Relaxed structures: CdNiO2

Superlattices of CdNiO2 and CdMnO2 were built with (0001) interfaces. Each has n planes of Ni and then n of Mn, and n was varied. Indices refer to the conventional cell of the ordered crystal (P3m1). Each stands free: its atoms and lattice relaxed, so the two kinds of layer share one in-plane lattice. The two pure crystals are given unstrained, in the same structure.

Cd2MnNiO4 (P3m1), 2 + 2 superlattice, spin-polarized, not the ground state, relaxed in LDA:
{"group": "P3m1", "cell": {"a": 3.324, "c": 22.077}, "sites": [["Cd", "1c", "2/3", "1/3", 0.2526], ["Cd", "1c", "2/3", "1/3", 0.5098], ["Cd", "1c", "2/3", "1/3", 0.7537], ["Cd", "1c", "2/3", "1/3", 0.9961], ["Mn", "1a", 0, 0, 0.1208], ["Mn", "1a", 0, 0, 0.3773], ["Ni", "1a", 0, 0, 0.6268], ["Ni", "1a", 0, 0, 0.87], ["O", "1a", 0, 0, 0.2081], ["O", "1a", 0, 0, 0.4639], ["O", "1a", 0, 0, 0.7116], ["O", "1a", 0, 0, 0.956], ["O", "1c", "2/3", "1/3", 0.0992], ["O", "1c", "2/3", "1/3", 0.3537], ["O", "1c", "2/3", "1/3", 0.608], ["O", "1c", "2/3", "1/3", 0.8531]]}

CdMnO2 (P3m1), spin-polarized, not the ground state, relaxed in LDA:
{"group": "P3m1", "cell": {"a": 3.392, "c": 5.524}, "sites": [["Cd", "1c", "2/3", "1/3", 0.0084], ["Mn", "1a", 0, 0, 0.494], ["O", "1a", 0, 0, 0.8449], ["O", "1c", "2/3", "1/3", 0.4132]]}
